Relaxed structures: SiO2

One point defect at a time was put into SiO2: Si vacancy; O interstitial. The perfect cell has 48 atoms. Its lattice was held, and the atoms relaxed.

A neutral Si vacancy in SiO2 (P42/mnm), 48-atom cell, spin-polarized, relaxed in PBEsol (Quantum ESPRESSO):
{"group": "Fmmm", "cell": {"a": 10.717, "b": 11.87, "c": 11.87}, "sites": [["O", "8i", 0, 0, 0.1495], ["O", "8i", 0, 0, 0.3422], ["O", "16j", 0.25, 0.25, 0.0982], ["O", "16m", 0, 0.2497, 0.0976], ["O", "16n", 0.2498, 0, 0.3466], ["O", "16o", 0.125, 0.0976, 0], ["O", "16o", 0.1358, 0.1046, 0.5], ["O", "32p", 0.1252, 0.1533, 0.2494], ["Si", "4a", 0, 0, 0], ["Si", "8c", 0, 0.25, 0.25], ["Si", "8f", 0.25, 0.25, 0.25], ["Si", "8g", 0.2441, 0, 0.5], ["Si", "16n", 0.1232, 0, 0.2509], ["Si", "16o", 0.1241, 0.2497, 0.5]]}

A neutral O interstitial in SiO2 (P42/mnm), 48-atom cell, relaxed in PBEsol (Quantum ESPRESSO):
49
Lattice="4.1965 4.1965 5.3587 -4.1965 4.1965 -5.3587 -4.1965 4.1965 5.3587" pbc="T T T"
O -2.929 5.458 -2.675
Si -2.085 2.09 -1.323
Si -2.099 6.286 -1.341
O -1.388 2.996 0.008
Si -0.023 4.185 0.004
O -2.911 5.486 0.011
O -5.498 7.115 0.006
O -1.268 7.132 0.002
Si -4.19 8.376 0.006
O -0.277 1.208 0.852
O 0.829 3.379 1.325
O -5.025 5.031 1.334
O -0.803 5.009 1.347
Si -2.09 6.288 1.343
O 0.782 7.569 1.349
O -5.001 9.195 1.347
O -3.382 7.57 1.359
O -1.257 9.065 1.731
O -1.3 2.907 2.678
Si 0.02 4.182 2.675
O -2.902 5.468 2.667
O 1.293 5.475 2.688
O -1.252 7.043 2.71
O -5.499 7.118 2.686
Si 0.004 8.349 2.746
Si -4.216 8.388 2.7
O -3.054 9.743 2.751
O -3.361 3.364 3.961
O 0.823 3.358 4.023
O -4.999 5.001 3.959
O -0.755 4.993 4.005
Si -2.048 6.274 4.004
O -3.396 7.561 4.032
O 0.804 7.568 4.043
O -5.043 9.198 4.037
Si -2.098 10.469 4.031
O -0.823 9.205 4.068
Si -4.09 4.119 5.253
O -2.717 5.397 5.268
O 1.292 5.475 5.377
O -1.263 7.12 5.361
Si -0.02 8.411 5.368
O -2.931 9.688 5.368
Si -2.087 6.271 6.68
Si 1.966 6.36 6.742
O 0.769 7.603 6.705
Si -2.115 10.491 6.71
O -1.295 7.095 8.029
Si -0.032 8.421 8.014
